Relaxed structures: Ga6AlAs7

In Ga6AlAs7, one As atom in 14 (site 2 of 4) was replaced by S or Ge. All runs used one cell of 28 atoms, in which the atoms and the lattice relaxed.

Ga6AlAs7 (Imm2), relaxed in r2SCAN:
{"group": "Imm2", "cell": {"a": 4.009, "b": 28.057, "c": 5.668}, "sites": [["Al", "2a", 0, 0, 0.001], ["As", "2b", 0, 0.5, 0.7501], ["As", "4d", 0, 0.0714, 0.7503], ["As", "4d", 0, 0.2144, 0.7498], ["As", "4d", 0, 0.3571, 0.7496], ["Ga", "4d", 0, 0.143, 0.9996], ["Ga", "4d", 0, 0.2857, 0.9999], ["Ga", "4d", 0, 0.4284, 0.0002]]}

Ga6AlAs7 (Imm2), relaxed in PBEsol:
{"group": "Imm2", "cell": {"a": 4.004, "b": 28.019, "c": 5.661}, "sites": [["Al", "2b", 0, 0.5, 0.0009], ["As", "2a", 0, 0, 0.7507], ["As", "4d", 0, 0.1429, 0.7495], ["As", "4d", 0, 0.2856, 0.7498], ["As", "4d", 0, 0.4284, 0.7501], ["Ga", "4d", 0, 0.0716, 0.0002], ["Ga", "4d", 0, 0.2142, 0], ["Ga", "4d", 0, 0.357, 0.9997]]}

Ga6AlAs7 (Imm2), relaxed in HSE06:
{"group": "Imm2", "cell": {"a": 4.019, "b": 28.131, "c": 5.682}, "sites": [["Al", "2a", 0, 0, 0.9993], ["As", "2b", 0, 0.5, 0.2505], ["As", "4d", 0, 0.0714, 0.2496], ["As", "4d", 0, 0.2143, 0.25], ["As", "4d", 0, 0.3571, 0.2502], ["Ga", "4d", 0, 0.1429, 0.0002], ["Ga", "4d", 0, 0.2857, 0], ["Ga", "4d", 0, 0.4285, 0.9999]]}

S substituting for As (site 2 of 4) in Ga6AlAs7 (Imm2), 1 in 14, relaxed in r2SCAN:
28
Lattice="4.0283 0.0002 -5.6701 4.0235 0.0002 5.6667 2.0111 -14.0419 2.8333" pbc="T T T"
Ga 6.015 -4.013 -2.86
Ga 6.038 -12.022 -2.837
Ga 6.029 -8.026 -2.831
Al 6.03 0.001 -2.834
As 6.037 -14.034 -1.414
As 6.035 -10.022 -1.407
As 6.049 -5.997 -1.428
As 2.003 -2.022 -1.426
As 6.048 -2.027 -1.43
Al 4.036 -14.032 0.008
Ga 4.028 -10.017 0.012
Ga 8.05 -10.037 -0.001
Ga 4.025 -6.025 -0.026
Ga 4.026 -2.005 -0.021
As 4.028 -12.03 1.428
As 8.047 -12.042 1.421
As 4.027 -8.001 1.44
As 8.049 -8.03 1.417
S 4.025 -4.018 1.395
As 8.049 -4.013 1.385
As 4.027 -0.022 1.445
Ga 6.039 -12.043 2.843
Ga 6.049 -8.034 2.844
Ga 6.063 -4.012 2.813
As 6.025 -5.999 4.24
As 6.04 -10.034 4.266
Ga 4.024 -6.032 5.667
Ga 4.024 -1.993 5.666

S substituting for As (site 2 of 4) in Ga6AlAs7 (Imm2), 1 in 14, relaxed in PBEsol:
28
Lattice="4.0207 0.0001 -5.6628 4.0149 0.0002 5.6587 2.007 -14.0226 2.8291" pbc="T T T"
Ga 6.009 -4.008 -2.859
Ga 6.017 -8.016 -2.828
Al 6.018 0.001 -2.829
As 6.025 -14.011 -1.416
As 6.023 -10.007 -1.406
As 6.039 -5.99 -1.427
As 1.997 -2.021 -1.424
As 6.038 -2.026 -1.427
Al 4.029 -14.01 0.009
Ga 4.02 -9.997 0.011
Ga 8.034 -10.024 -0.003
Ga 4.018 -6.007 -0.025
Ga 8.036 -6.027 -0.002
Ga 4.018 -2.012 -0.021
As 4.019 -12.006 1.426
As 8.03 -12.023 1.419
As 4.019 -7.983 1.437
As 8.033 -8.022 1.415
S 4.017 -4.012 1.396
As 8.033 -4.008 1.381
As 4.018 -0.028 1.438
Ga 2.006 -12.003 2.828
Ga 6.027 -12.031 2.838
Ga 6.038 -8.027 2.841
Ga 6.046 -4.008 2.808
As 6.011 -5.994 4.234
As 6.027 -10.025 4.259
Ga 4.015 -1.988 5.66

S substituting for As (site 2 of 4) in Ga6AlAs7 (Imm2), 1 in 14, relaxed in HSE06:
28
Lattice="4.0356 -0.0008 -5.6841 4.0344 0.0009 5.6832 2.017 -14.0757 2.8395" pbc="T T T"
Ga 6.029 -4.021 -2.873
Ga 6.051 -12.056 -2.843
Ga 6.042 -8.046 -2.837
Al 6.042 0.001 -2.836
As 6.051 -14.07 -1.414
As 6.048 -10.049 -1.411
As 6.062 -6.01 -1.433
As 2.009 -2.027 -1.431
As 6.06 -2.03 -1.432
Al 4.047 -14.067 0.01
Ga 8.068 -10.062 0.002
Ga 4.037 -10.043 0.014
Ga 4.035 -6.038 -0.028
Ga 4.035 -2.009 -0.021
As 4.039 -12.062 1.433
As 8.065 -12.073 1.427
As 4.037 -8.019 1.443
As 8.068 -8.05 1.422
S 4.035 -4.026 1.391
As 8.068 -4.022 1.39
As 4.037 -0.024 1.454
Ga 6.075 -4.019 2.816
Ga 6.054 -12.075 2.855
Ga 6.064 -8.053 2.854
As 6.056 -10.059 4.278
As 6.042 -6.012 4.251
Ga 4.034 -6.045 5.682
Ga 4.034 -1.996 5.682

Ge substituting for As (site 2 of 4) in Ga6AlAs7 (Imm2), 1 in 14, relaxed in r2SCAN:
28
Lattice="3.9962 0.0007 -5.673 3.9991 -0.0008 5.675 1.9995 -14.0799 2.8394" pbc="T T T"
As 3.997 -0.004 -4.261
As 5.996 -10.06 -1.419
As 5.985 -6.045 -1.419
As 2.011 -2.006 -1.423
As 5.986 -2.003 -1.424
Ga 3.996 -10.072 0.005
Ga 7.996 -10.049 0.007
Ga 3.995 -6.022 0.047
Ga 3.996 -2.027 0.043
As 3.999 -12.078 1.415
As 7.995 -12.062 1.415
As 3.999 -8.068 1.407
As 7.996 -8.039 1.42
Ge 4.001 -4.024 1.402
As 7.996 -4.024 1.425
Ga 2 -12.071 2.839
Ga 5.996 -12.048 2.84
Ga 2.005 -8.049 2.838
Ga 5.99 -8.04 2.837
Al 5.991 -0.006 2.827
Ga 2.023 -4.025 2.855
Ga 5.97 -4.025 2.857
As 5.998 -14.054 4.242
As 5.998 -10.045 4.255
As 6.011 -6.043 4.256
Al 4.005 -14.077 5.667
Ga 3.999 -6.03 5.671
Ga 3.999 -2.021 5.666

Ge substituting for As (site 2 of 4) in Ga6AlAs7 (Imm2), 1 in 14, relaxed in PBEsol:
28
Lattice="3.9912 0.0007 -5.6665 3.993 -0.0007 5.6678 1.9965 -14.0571 2.8357" pbc="T T T"
As 3.992 -0.007 -4.26
Ga 5.988 -12.051 -2.829
As 5.988 -10.043 -1.418
As 5.974 -6.035 -1.417
As 2.01 -2.008 -1.419
As 5.975 -2.004 -1.42
Ga 3.991 -10.056 0.005
Ga 7.985 -10.031 0.008
Ga 3.99 -6.012 0.045
Ga 3.991 -2.024 0.042
As 3.993 -12.058 1.414
As 7.984 -12.04 1.414
As 3.993 -8.055 1.403
As 7.985 -8.023 1.417
Ge 3.995 -4.017 1.404
As 7.985 -4.018 1.427
Ga 5.988 -12.026 2.836
Ga 2.003 -8.035 2.835
Ga 5.981 -8.025 2.833
Ga 2.022 -4.02 2.847
Ga 5.961 -4.02 2.848
Al 2.003 0.001 2.826
Al 5.982 -0.009 2.824
As 5.989 -14.031 4.232
As 5.989 -10.027 4.249
As 6.004 -6.032 4.252
Ga 3.993 -6.016 5.662
Ga 3.993 -2.022 5.658

Ge substituting for As (site 2 of 4) in Ga6AlAs7 (Imm2), 1 in 14, relaxed in HSE06:
28
Lattice="4.0066 0.0008 -5.689 4.0093 -0.0008 5.6909 2.0047 -14.1214 2.8474" pbc="T T T"
As 4.007 -0.003 -4.269
As 6.012 -10.091 -1.424
As 6.001 -6.064 -1.424
As 2.015 -2.007 -1.428
As 6.002 -2.004 -1.428
Ga 4.007 -10.105 0.004
Ga 8.016 -10.081 0.006
Ga 4.006 -6.046 0.045
Ga 4.006 -2.025 0.042
As 4.009 -12.116 1.418
As 8.016 -12.1 1.419
As 4.009 -8.096 1.41
As 8.016 -8.065 1.422
Ge 4.011 -4.035 1.4
As 8.016 -4.035 1.424
Ga 2.005 -12.108 2.847
Ga 6.012 -12.085 2.848
Ga 2.01 -8.075 2.845
Ga 6.006 -8.065 2.844
Al 6.007 -0.005 2.836
Ga 2.024 -4.035 2.869
Ga 5.99 -4.035 2.87
As 6.013 -14.093 4.259
As 6.013 -10.076 4.266
As 6.025 -6.061 4.267
Al 4.015 -14.117 5.685
Ga 4.01 -6.05 5.687
Ga 4.009 -2.022 5.683
